Relaxed structures: Ta3GaN

In Ta3GaN, a fraction x of the Ta atoms was replaced by Nb. Every composition used one cell of 10 atoms with 6 of these sites, and the atoms and the lattice relaxed.

Ta3GaN (Cmcm), relaxed in PBEsol (our DFT code):
{"group": "Cmcm", "cell": {"a": 3.246, "b": 10.51, "c": 8.256}, "sites": [["Ga", "4c", 0, 0.2564, 0.25], ["N", "4a", 0, 0, 0], ["Ta", "4c", 0, 0.0459, 0.75], ["Ta", "8f", 0, 0.3657, 0.5494]]}

Ta3GaN (Cmcm), relaxed in r2SCAN-L (VASP):
{"group": "Cmcm", "cell": {"a": 3.285, "b": 10.571, "c": 8.284}, "sites": [["Ga", "4c", 0, 0.2573, 0.25], ["N", "4a", 0, 0, 0], ["Ta", "4c", 0, 0.0466, 0.75], ["Ta", "8f", 0, 0.3639, 0.5505]]}

Ta3GaN (Cmcm), relaxed in HSE06 (our DFT code):
{"group": "Cmcm", "cell": {"a": 3.263, "b": 10.562, "c": 8.256}, "sites": [["Ga", "4c", 0, 0.2574, 0.25], ["N", "4a", 0, 0, 0], ["Ta", "4c", 0, 0.0457, 0.75], ["Ta", "8f", 0, 0.3651, 0.55]]}

Ta2NbGaN (Cmc21), relaxed in PBEsol (our DFT code):
{"group": "Cmc2_1", "cell": {"a": 3.26, "b": 10.519, "c": 8.247}, "sites": [["Ga", "4a", 0, 0.2564, 0.2499], ["N", "4a", 0, 0.0016, 0.5001], ["Nb", "4a", 0, 0.3662, 0.55], ["Ta", "4a", 0, 0.0462, 0.7501], ["Ta", "4a", 0, 0.3668, 0.95]]}

Ta2NbGaN (Cmc21), relaxed in HSE06 (our DFT code):
{"group": "Cmc2_1", "cell": {"a": 3.27, "b": 10.576, "c": 8.252}, "sites": [["Ga", "4a", 0, 0.2571, 0.2498], ["N", "4a", 0, 0.0017, 0.5001], ["Nb", "4a", 0, 0.3654, 0.5502], ["Ta", "4a", 0, 0.046, 0.75], ["Ta", "4a", 0, 0.3661, 0.9498]]}

Ta3Nb3Ga2N2 (Cm), relaxed in PBEsol (our DFT code):
{"group": "Cm", "cell": {"a": 10.515, "b": 3.268, "c": 8.242, "beta": 90.01}, "sites": [["Ga", "2a", 0.2436, 0.5, 0.25], ["Ga", "2a", 0.2563, 0, 0.7501], ["N", "2a", 0.0015, 0, 0.5005], ["N", "2a", 0.4999, 0.5, 0.9995], ["Nb", "2a", 0.133, 0.5, 0.9489], ["Nb", "2a", 0.3664, 0, 0.4503], ["Nb", "2a", 0.3669, 0, 0.0505], ["Ta", "2a", 0.0461, 0, 0.2495], ["Ta", "2a", 0.1329, 0.5, 0.5504], ["Ta", "2a", 0.4533, 0.5, 0.7505]]}

Ta3Nb3Ga2N2 (Cm), relaxed in r2SCAN-L (VASP):
{"group": "Cm", "cell": {"a": 10.599, "b": 3.301, "c": 8.281, "beta": 90.05}, "sites": [["Ga", "2a", 0.2425, 0.5, 0.2499], ["Ga", "2a", 0.2573, 0, 0.7502], ["N", "2a", 0.0019, 0, 0.5007], ["N", "2a", 0.4998, 0.5, 0.9995], ["Nb", "2a", 0.1345, 0.5, 0.948], ["Nb", "2a", 0.3647, 0, 0.4497], ["Nb", "2a", 0.3653, 0, 0.0512], ["Ta", "2a", 0.0466, 0, 0.2496], ["Ta", "2a", 0.1347, 0.5, 0.5509], ["Ta", "2a", 0.4528, 0.5, 0.7504]]}

Ta3Nb3Ga2N2 (Cm), relaxed in HSE06 (our DFT code):
{"group": "Cm", "cell": {"a": 10.58, "b": 3.274, "c": 8.249, "beta": 90.03}, "sites": [["Ga", "2a", 0.243, 0.5, 0.2497], ["Ga", "2a", 0.2571, 0, 0.7504], ["N", "2a", 0.0016, 0, 0.5008], ["N", "2a", 0.4998, 0.5, 0.9993], ["Nb", "2a", 0.1338, 0.5, 0.9487], ["Nb", "2a", 0.3657, 0, 0.4504], ["Nb", "2a", 0.3663, 0, 0.0502], ["Ta", "2a", 0.0455, 0, 0.2494], ["Ta", "2a", 0.1338, 0.5, 0.5504], ["Ta", "2a", 0.4534, 0.5, 0.7506]]}

TaNb5Ga2N2 (Amm2), relaxed in PBEsol (our DFT code):
{"group": "Amm2", "cell": {"a": 8.265, "b": 3.276, "c": 10.502}, "sites": [["Ga", "2a", 0, 0, 0.2559], ["Ga", "2b", 0.5, 0, 0.7442], ["N", "4c", 0.2487, 0, 0], ["Nb", "2b", 0.5, 0, 0.0462], ["Nb", "4c", 0.1993, 0, 0.6324], ["Nb", "4c", 0.3002, 0, 0.3678], ["Ta", "2a", 0, 0, 0.9531]]}

TaNb5Ga2N2 (Amm2), relaxed in HSE06 (our DFT code):
{"group": "Amm2", "cell": {"a": 8.268, "b": 3.281, "c": 10.559}, "sites": [["Ga", "2a", 0, 0, 0.2567], ["Ga", "2b", 0.5, 0, 0.7432], ["N", "4c", 0.2485, 0, 0.0001], ["Nb", "2b", 0.5, 0, 0.0455], ["Nb", "4c", 0.1994, 0, 0.6332], ["Nb", "4c", 0.3003, 0, 0.3672], ["Ta", "2a", 0, 0, 0.9536]]}

Nb3GaN (Cmcm), relaxed in PBEsol (our DFT code):
{"group": "Cmcm", "cell": {"a": 3.273, "b": 10.494, "c": 8.292}, "sites": [["Ga", "4c", 0, 0.2553, 0.25], ["N", "4a", 0, 0, 0], ["Nb", "4c", 0, 0.0466, 0.75], ["Nb", "8f", 0, 0.368, 0.55]]}

Nb3GaN (Cmcm), relaxed in r2SCAN-L (VASP):
{"group": "Cmcm", "cell": {"a": 3.304, "b": 10.577, "c": 8.342}, "sites": [["Ga", "4c", 0, 0.2562, 0.25], ["N", "4a", 0, 0, 0], ["Nb", "4c", 0, 0.0466, 0.75], ["Nb", "8f", 0, 0.3667, 0.5505]]}

Nb3GaN (Cmcm), relaxed in HSE06 (our DFT code):
{"group": "Cmcm", "cell": {"a": 3.282, "b": 10.537, "c": 8.292}, "sites": [["Ga", "4c", 0, 0.2565, 0.25], ["N", "4a", 0, 0, 0], ["Nb", "4c", 0, 0.0457, 0.75], ["Nb", "8f", 0, 0.3676, 0.5504]]}
